Relaxed structures: RbFeS2

In RbFeS2, one Fe atom in 8 was replaced by Mg, Mn or Ni. All runs used one cell of 32 atoms, in which the atoms and the lattice relaxed.

RbFeS2 (Immm), spin-polarized, relaxed in r2SCAN:
{"group": "Immm", "cell": {"a": 5.413, "b": 6.937, "c": 11.537}, "sites": [["Fe", "4e", 0.249, 0.5, 0.5], ["Rb", "4j", 0, 0.5, 0.174], ["S", "4h", 0, 0.2459, 0.5], ["S", "4i", 0, 0, 0.1543]]}

RbFeS2 (Immm), spin-polarized, relaxed in PBEsol:
{"group": "Immm", "cell": {"a": 5.151, "b": 6.735, "c": 11.404}, "sites": [["Fe", "4e", 0.2495, 0.5, 0.5], ["Rb", "4j", 0, 0.5, 0.171], ["S", "4h", 0, 0.2421, 0.5], ["S", "4i", 0, 0, 0.1539]]}

Mg substituting for Fe in RbFeS2 (Immm), 1 in 8, spin-polarized, relaxed in r2SCAN:
{"group": "Fmm2", "cell": {"a": 13.747, "b": 23.161, "c": 11.119}, "sites": [["Fe", "4a", 0, 0, 0.373], ["Fe", "4a", 0, 0, 0.6129], ["Fe", "4a", 0, 0, 0.851], ["Fe", "8b", 0.25, 0.25, 0.1356], ["Fe", "8b", 0.25, 0.25, 0.3844], ["Mg", "4a", 0, 0, 0.1178], ["Rb", "8c", 0, 0.159, 0.9988], ["Rb", "8c", 0, 0.1648, 0.4923], ["Rb", "16e", 0.2481, 0.0912, 0.2611], ["S", "8c", 0, 0.0769, 0.7341], ["S", "8c", 0, 0.0795, 0.2544], ["S", "8d", 0.1263, 0, 0.9672], ["S", "8d", 0.1288, 0, 0.4934], ["S", "16e", 0.1232, 0.249, 0.7601], ["S", "16e", 0.2496, 0.1737, 0.01]]}

Mg substituting for Fe in RbFeS2 (Immm), 1 in 8, spin-polarized, relaxed in PBEsol:
{"group": "Fmm2", "cell": {"a": 13.411, "b": 22.848, "c": 10.619}, "sites": [["Fe", "4a", 0, 0, 0.3807], ["Fe", "4a", 0, 0, 0.6183], ["Fe", "4a", 0, 0, 0.8563], ["Fe", "8b", 0.25, 0.25, 0.1302], ["Fe", "8b", 0.25, 0.25, 0.3793], ["Mg", "4a", 0, 0, 0.1213], ["Rb", "8c", 0, 0.1595, 0.0019], ["Rb", "8c", 0, 0.1675, 0.4992], ["Rb", "16e", 0.2478, 0.0888, 0.2554], ["S", "8c", 0, 0.0767, 0.7385], ["S", "8c", 0, 0.0812, 0.2623], ["S", "8d", 0.1302, 0, 0.4998], ["S", "8d", 0.1335, 0, 0.9709], ["S", "16e", 0.1218, 0.2493, 0.7547], ["S", "16e", 0.2497, 0.174, 0.0047]]}

Mn substituting for Fe in RbFeS2 (Immm), 1 in 8, spin-polarized, relaxed in r2SCAN:
{"group": "Fmm2", "cell": {"a": 13.89, "b": 23.015, "c": 10.868}, "sites": [["Fe", "4a", 0, 0, 0.3798], ["Fe", "4a", 0, 0, 0.6267], ["Fe", "4a", 0, 0, 0.8755], ["Fe", "8b", 0.25, 0.25, 0.1253], ["Fe", "8b", 0.25, 0.25, 0.3743], ["Mn", "4a", 0, 0, 0.1216], ["Rb", "8c", 0, 0.1622, 0.5], ["Rb", "8c", 0, 0.1636, 0.9993], ["Rb", "16e", 0.2491, 0.0866, 0.7497], ["S", "8c", 0, 0.0754, 0.2488], ["S", "8c", 0, 0.0776, 0.7503], ["S", "8d", 0.1268, 0, 0.5025], ["S", "8d", 0.1282, 0, 0.9989], ["S", "16e", 0.1232, 0.2499, 0.2498], ["S", "16e", 0.2499, 0.1727, 0.4998]]}

Mn substituting for Fe in RbFeS2 (Immm), 1 in 8, spin-polarized, relaxed in PBEsol:
{"group": "Fmm2", "cell": {"a": 13.46, "b": 22.752, "c": 10.352}, "sites": [["Fe", "4a", 0, 0, 0.3781], ["Fe", "4a", 0, 0, 0.6259], ["Fe", "4a", 0, 0, 0.8749], ["Fe", "8b", 0.25, 0.25, 0.1246], ["Fe", "8b", 0.25, 0.25, 0.3741], ["Mn", "4a", 0, 0, 0.1247], ["Rb", "8c", 0, 0.1636, 0.4997], ["Rb", "8c", 0, 0.1648, 0.9996], ["Rb", "16e", 0.2493, 0.0859, 0.7494], ["S", "8c", 0, 0.0761, 0.2491], ["S", "8c", 0, 0.077, 0.7504], ["S", "8d", 0.1285, 0, 0.0025], ["S", "8d", 0.1288, 0, 0.5021], ["S", "16e", 0.1212, 0.25, 0.7494], ["S", "16e", 0.25, 0.173, 0.4994]]}

Ni substituting for Fe in RbFeS2 (Immm), 1 in 8, spin-polarized, relaxed in r2SCAN:
{"group": "Fmm2", "cell": {"a": 13.822, "b": 23.005, "c": 10.839}, "sites": [["Fe", "4a", 0, 0, 0.3759], ["Fe", "4a", 0, 0, 0.6252], ["Fe", "4a", 0, 0, 0.8766], ["Fe", "8b", 0.25, 0.25, 0.1251], ["Fe", "8b", 0.25, 0.25, 0.374], ["Ni", "4a", 0, 0, 0.125], ["Rb", "8c", 0, 0.1618, 0.0014], ["Rb", "8c", 0, 0.1625, 0.4989], ["Rb", "16e", 0.2493, 0.0871, 0.2494], ["S", "8c", 0, 0.0759, 0.2489], ["S", "8c", 0, 0.0771, 0.7508], ["S", "8d", 0.1251, 0, 0.0022], ["S", "8d", 0.1277, 0, 0.5005], ["S", "16e", 0.1226, 0.2499, 0.2495], ["S", "16e", 0.2499, 0.1727, 0.4996]]}

Ni substituting for Fe in RbFeS2 (Immm), 1 in 8, spin-polarized, relaxed in PBEsol:
{"group": "Fmm2", "cell": {"a": 13.404, "b": 22.668, "c": 10.368}, "sites": [["Fe", "4a", 0, 0, 0.3771], ["Fe", "4a", 0, 0, 0.6245], ["Fe", "4a", 0, 0, 0.873], ["Fe", "8b", 0.25, 0.25, 0.1255], ["Fe", "8b", 0.25, 0.25, 0.3749], ["Ni", "4a", 0, 0, 0.1245], ["Rb", "8c", 0, 0.1619, 0.002], ["Rb", "8c", 0, 0.1648, 0.499], ["Rb", "16e", 0.2491, 0.0857, 0.2503], ["S", "8c", 0, 0.0759, 0.2519], ["S", "8c", 0, 0.0771, 0.7489], ["S", "8d", 0.1272, 0, 0.9969], ["S", "8d", 0.1295, 0, 0.5001], ["S", "16e", 0.1207, 0.25, 0.2501], ["S", "16e", 0.25, 0.1728, 0.5002]]}
